Relaxed structures: SrTlO2Br

Films of SrTlO2Br were cut with (001) or (010) faces. Each has the bulk's composition, and bare surfaces. Indices refer to the conventional cell of the ordered crystal (P21/m). The in-plane lattice was held at the bulk's, and all atoms relaxed.

The (001) surface of SrTlO2Br (P21/m), 16.4 Å film, relaxed in HSE06 (VASP):
20
Lattice="6.9195 0 0 0 4.4123 0 0 0 27.5237" pbc="T T F"
O 0.4 1.103 6.784
Sr 1.429 3.309 6.936
Br 3.705 1.103 6.956
Tl 6.122 1.103 8.419
O 0.058 3.309 8.922
O 5.594 1.103 10.427
Tl 6.453 3.309 10.881
Br 2.21 3.309 12.073
O 5.657 3.309 12.731
Sr 4.473 1.103 12.792
Sr 0.203 3.309 14.732
O 5.939 1.103 14.793
Br 2.467 1.103 15.451
Tl 5.143 1.103 16.643
O 6.002 3.309 17.096
O 4.618 1.103 18.602
Tl 5.474 3.309 19.105
Sr 3.248 1.103 20.588
Br 0.972 3.309 20.568
O 4.277 3.309 20.74

The (001) surface of SrTlO2Br (P21/m), 16.4 Å film, relaxed in PBEsol (VASP):
20
Lattice="6.8446 0 0 0 4.3532 0 0 0 27.5237" pbc="T T F"
O 0.474 1.088 6.761
Br 3.734 1.088 6.924
Sr 1.488 3.265 6.939
Tl 6.089 1.088 8.406
O 0.105 3.265 8.908
O 5.541 1.088 10.447
Tl 6.409 3.265 10.896
Br 2.176 3.265 12.097
Sr 4.417 1.088 12.802
O 5.577 3.265 12.759
Sr 0.209 3.265 14.722
O 5.894 1.088 14.765
Br 2.449 1.088 15.427
Tl 5.062 1.088 16.627
O 5.93 3.265 17.077
O 4.521 1.088 18.616
Tl 5.381 3.265 19.118
Sr 3.138 1.088 20.585
Br 0.892 3.265 20.6
O 4.152 3.265 20.763

The (001) surface of SrTlO2Br (P21/m), 16.4 Å film, relaxed in r2SCAN (VASP):
20
Lattice="6.8914 0 0 0 4.3935 0 0 0 27.5237" pbc="T T F"
O 0.382 1.098 6.734
Br 3.683 1.098 6.919
Sr 1.424 3.295 6.891
Tl 6.091 1.098 8.4
O 0.072 3.295 8.901
O 5.535 1.098 10.425
Tl 6.411 3.295 10.875
Br 2.197 3.295 12.057
O 5.621 3.295 12.746
Sr 4.433 1.098 12.801
Sr 0.225 3.295 14.722
O 5.928 1.098 14.778
Br 2.461 1.098 15.466
Tl 5.138 1.098 16.649
O 6.014 3.295 17.098
O 4.586 1.098 18.622
Tl 5.458 3.295 19.123
Sr 3.233 1.098 20.632
Br 0.975 3.295 20.605
O 4.275 3.295 20.789
